Computed properties of V3MoSi2Ge2 (Pmm2)

V3MoSi2Ge2 was modelled from Ti3MoSi2Ge2 (Pmm2; itself made from TiSi by substitution) by replacing Ti by V.

PBEsol: plane-wave DFT (our DFT code), gave the structure
HSE06: hybrid DFT (our DFT code), relaxed for itself

Computing times, on virtual CPUs of a shared AMD EPYC server
Method | k-points | One run
PBEsol (our DFT code) | 12×4×7 | 57 s on 1 CPU
r2SCAN (our DFT code) | 12×4×7 | 94 s on 1 CPU
SCAN+rVV10 (VASP) | 12×4×7 | not given
HSE06 (our DFT code) | 10×3×6 | 1.9 min on 2 CPUs
One run is the wall time to compute the 8-atom cell from scratch, at fixed geometry with those k-points, plus any analysis of its bands, orbitals and charges, which differs between methods.

The resistivity is only the part that phonons cause in a perfect, ordered crystal, by the Boltzmann equation with harmonic phonons and no thermal expansion. In tests, half of 74 compounds measured 1.1 to 2 times r2SCAN's value, or 1.2 to 2.1 times PBEsol's, in part from their defects. A quarter measured more, carbides often several times as much, and a few about a third less than was computed. The mean over directions is the inverse of the mean conductivity, and is near a polycrystal's value. HSE06 tends to make a metal's bands too wide and its moments too large, so a GGA is often nearer to measurement.

Property | Method and value
Formation energy (eV/atom) | PBEsol gives −0.265, HSE06 gives −0.216
Volume per atom (Å³) | PBEsol gives 13.84, HSE06 gives 13.82
Resistivity from phonons at 300 K (mean over directions), in μΩ cm | PBEsol gives 24.3
Bulk modulus (GPa) | PBEsol gives 181

It has no band gap in PBEsol, and the states at the Fermi level are mainly V d. It has none in HSE06 either. r2SCAN in our DFT code disagrees on the resistivity from phonons at 300 K (mean over directions), giving 32.1 μΩ cm.

At 0 K, PBEsol finds no imaginary vibration in a supercell of 192 atoms, though the machine-learned potential PET-OMAD-S finds almost no stiffness against one strain.

The crystal is orthorhombic (Pmm2). Its primitive cell in extended XYZ format, in Å:
8
Lattice="2.973 0 0 0 7.7148 0 0 0 4.8285" pbc="T T T"
Si 0 5.798 3.022
Si 0 1.916 3.022
V 1.486 3.857 2.29
V 1.486 0 2.318
V 0 0 4.662
Ge 1.486 1.896 0.645
Ge 1.486 5.819 0.645
Mo 0 3.857 4.672